Relaxed structures: Sr2BN2Br

In Sr2BN2Br, every Br atom was replaced by Cl or I. Each began in the structure of Sr2BN2Br, and the atoms and the lattice relaxed within its symmetry.

Sr2BN2Br (R-3m), relaxed in r2SCAN (VASP):
{"group": "R-3m", "cell": {"a": 4.126, "c": 26.628}, "sites": [["B", "3a", 0, 0, 0], ["Br", "3b", 0, 0, 0.5], ["N", "6c", 0, 0, 0.0504], ["Sr", "6c", 0, 0, 0.2519]]}

Sr2BN2Br (R-3m), relaxed in BEEF-vdW (VASP):
{"group": "R-3m", "cell": {"a": 4.166, "c": 27.103}, "sites": [["B", "3a", 0, 0, 0], ["Br", "3b", 0, 0, 0.5], ["N", "6c", 0, 0, 0.0497], ["Sr", "6c", 0, 0, 0.2528]]}

Sr2BN2Br (R-3m), relaxed in revTPSS (VASP):
{"group": "R-3m", "cell": {"a": 4.135, "c": 26.649}, "sites": [["B", "3a", 0, 0, 0], ["Br", "3b", 0, 0, 0.5], ["N", "6c", 0, 0, 0.0506], ["Sr", "6c", 0, 0, 0.252]]}

Sr2BN2Cl (R-3m), relaxed in r2SCAN (VASP):
{"group": "R-3m", "cell": {"a": 4.092, "c": 25.761}, "sites": [["B", "3a", 0, 0, 0], ["Cl", "3b", 0, 0, 0.5], ["N", "6c", 0, 0, 0.0521], ["Sr", "6c", 0, 0, 0.2485]]}

Sr2BN2Cl (R-3m), relaxed in BEEF-vdW (VASP):
{"group": "R-3m", "cell": {"a": 4.132, "c": 26.244}, "sites": [["B", "3a", 0, 0, 0], ["Cl", "3b", 0, 0, 0.5], ["N", "6c", 0, 0, 0.0513], ["Sr", "6c", 0, 0, 0.2495]]}

Sr2BN2Cl (R-3m), relaxed in revTPSS (VASP):
{"group": "R-3m", "cell": {"a": 4.105, "c": 25.799}, "sites": [["B", "3a", 0, 0, 0], ["Cl", "3b", 0, 0, 0.5], ["N", "6c", 0, 0, 0.0523], ["Sr", "6c", 0, 0, 0.2487]]}

Sr2BN2I (R-3m), relaxed in r2SCAN (VASP):
{"group": "R-3m", "cell": {"a": 4.184, "c": 27.894}, "sites": [["B", "3a", 0, 0, 0], ["I", "3b", 0, 0, 0.5], ["N", "6c", 0, 0, 0.0482], ["Sr", "6c", 0, 0, 0.2567]]}

Sr2BN2I (R-3m), relaxed in BEEF-vdW (VASP):
{"group": "R-3m", "cell": {"a": 4.222, "c": 28.36}, "sites": [["B", "3a", 0, 0, 0], ["I", "3b", 0, 0, 0.5], ["N", "6c", 0, 0, 0.0476], ["Sr", "6c", 0, 0, 0.2573]]}

Sr2BN2I (R-3m), relaxed in revTPSS (VASP):
{"group": "R-3m", "cell": {"a": 4.188, "c": 27.895}, "sites": [["B", "3a", 0, 0, 0], ["I", "3b", 0, 0, 0.5], ["N", "6c", 0, 0, 0.0484], ["Sr", "6c", 0, 0, 0.2567]]}

Sr2BN2Cl (R-3m), held on the lattice of Sr2BN2Br, relaxed in r2SCAN (VASP):
{"group": "R-3m", "cell": {"a": 4.126, "c": 26.627}, "sites": [["B", "3a", 0, 0, 0], ["Cl", "3b", 0, 0, 0.5], ["N", "6c", 0, 0, 0.0505], ["Sr", "6c", 0, 0, 0.2499]]}

Sr2BN2Cl (R-3m), held on the lattice of Sr2BN2Br, relaxed in BEEF-vdW (VASP):
{"group": "R-3m", "cell": {"a": 4.166, "c": 27.102}, "sites": [["B", "3a", 0, 0, 0], ["Cl", "3b", 0, 0, 0.5], ["N", "6c", 0, 0, 0.0499], ["Sr", "6c", 0, 0, 0.2509]]}

Sr2BN2Cl (R-3m), held on the lattice of Sr2BN2Br, relaxed in revTPSS (VASP):
{"group": "R-3m", "cell": {"a": 4.135, "c": 26.65}, "sites": [["B", "3a", 0, 0, 0], ["Cl", "3b", 0, 0, 0.5], ["N", "6c", 0, 0, 0.0508], ["Sr", "6c", 0, 0, 0.2501]]}
